CdGa2O4 (R3m)

The starting structure is that of MgGa2O4 (R3m), with Mg replaced by Cd.

How was it computed?
The geometry is from PBEsol (VASP, 520 eV cutoff) under symmetry constraints. Single-point runs followed with the hybrid HSE06@PBE (GPAW). Values from the machine-learned potential MACE-MPA-0 follow a separate relaxation.

Computing times, on virtual CPUs of a shared server
Method | k-points | One run
PBEsol (VASP) | 6×6×6 | not given
HSE06@PBE (GPAW) | 3×3×3 | 3.3 min on 4 CPUs
MACE-MPA-0 | n/a | under 1 s on 1 CPU
One run is the wall time to compute the 14-atom cell from scratch, at fixed geometry with those k-points, plus any analysis of its bands, orbitals and charges, which differs between methods.

A machine-learned potential finds that this structure, once disturbed, distorts and gains at least 6 meV per atom.

Where are the atoms?
data_CdGa2O4
_symmetry_space_group_name_H-M 'R3m'
_symmetry_Int_Tables_number 160
_cell_length_a 5.958
_cell_length_b 5.958
_cell_length_c 16.305
_cell_angle_alpha 90
_cell_angle_beta 90
_cell_angle_gamma 120
loop_
_atom_site_label
_atom_site_fract_x
_atom_site_fract_y
_atom_site_fract_z
O1 0.0073 0.5037 0.2764
O2 0 0 0.7325
O3 0 0 0.279
O4 0.1741 0.3482 0.0768
Ga1 0.0059 0.503 0.0027
Ga2 0 0 0.0507
Cd1 0 0 0.8606
Cd2 0 0 0.5096

What is known of its stability?
At 0 K, PBEsol finds it unstable against strain.

What does the calculation predict?
Property | PBEsol | HSE06@PBE | MACE-MPA-0
Band gap (eV) | 1.46 | 3.05 | n/a
Formation energy (eV/atom) | −1.662 | n/a | −1.722
Volume per atom (Å³) | 11.93 | n/a | 12.50
Harmonic-mean electron mass (m_e) | 0.206 | n/a | n/a
Highest TO phonon at Γ (cm⁻¹) | 669 | n/a | 663

In PBEsol the gap is nearly direct; the valence edge is mainly O p; the conduction edge is mainly O s, Cd s and Ga s. The tight-binding model GFN1-xTB disagrees on the volume per atom, giving 13.41 Å³.

What has been measured?
A sample of this composition has been made, with a cell that fits Fd-3m (quoted by Brik et al., 2014).